Orthorhombic TaNbS5 from first principles

This crystal was built from TaNbO5 (Pmm2; itself made from Ta2O5 by substitution) by replacing O by S.

How was it computed?
The geometry is from PBE (VASP, 520 eV cutoff) under symmetry constraints. Values from the machine-learned potential MACE-MPA-0 follow a separate relaxation.

Computing times, on virtual CPUs of a shared server
Method | k-points | One run
PBE (VASP) | 7×4×4 | 3.2 min on 8 CPUs
MACE-MPA-0 | n/a | under 1 s on 1 CPU
One run is the wall time to compute the 14-atom cell from scratch, at fixed geometry with those k-points, plus any analysis of its bands, orbitals and charges, which differs between methods.

A machine-learned potential finds that this structure, once disturbed, distorts and gains at least 115 meV per atom. The density of states is a broadened average over interpolated bands, and can be 20% or more from the value at the Fermi level itself. The formation energy's elemental references include the S8 molecule.

Where are the atoms?
The crystal is orthorhombic (Pmm2). Its primitive cell in extended XYZ format, in Å:
14
Lattice="0 4.6978 0 0 0 8.9776 7.601 0 0" pbc="T T T"
S 7.306 2.349 6.355
S 7.306 2.349 2.623
S 3.495 2.349 4.489
S 4.266 2.349 0
S 5.022 0 6.453
S 1.152 0 4.489
S 2.162 0 1.431
S 5.022 0 2.525
S 6.753 0 0
S 2.162 0 7.547
Nb 3.606 0 4.489
Nb 4.24 0 0
Ta 0.076 0 6.71
Ta 0.076 0 2.267

What is known of its stability?
At 0 K, MACE-MPA-0 finds it unstable, with imaginary vibration at the zone centre (down to 57i cm⁻¹).

What does the calculation predict?
Property | Method and value
Formation energy (eV/atom) | PBE gives −0.597, MACE-MPA-0 gives −0.580
Volume per atom (Å³) | PBE gives 22.90, MACE-MPA-0 gives 22.75
Density of states within 0.4 eV of E_F (states/eV per atom) | PBE gives 0.35

It has no band gap in PBE, and the states at the Fermi level are mainly S p and Nb d. Local-orbital PBE in the program SIESTA disagrees on the formation energy, giving −0.751 eV/atom.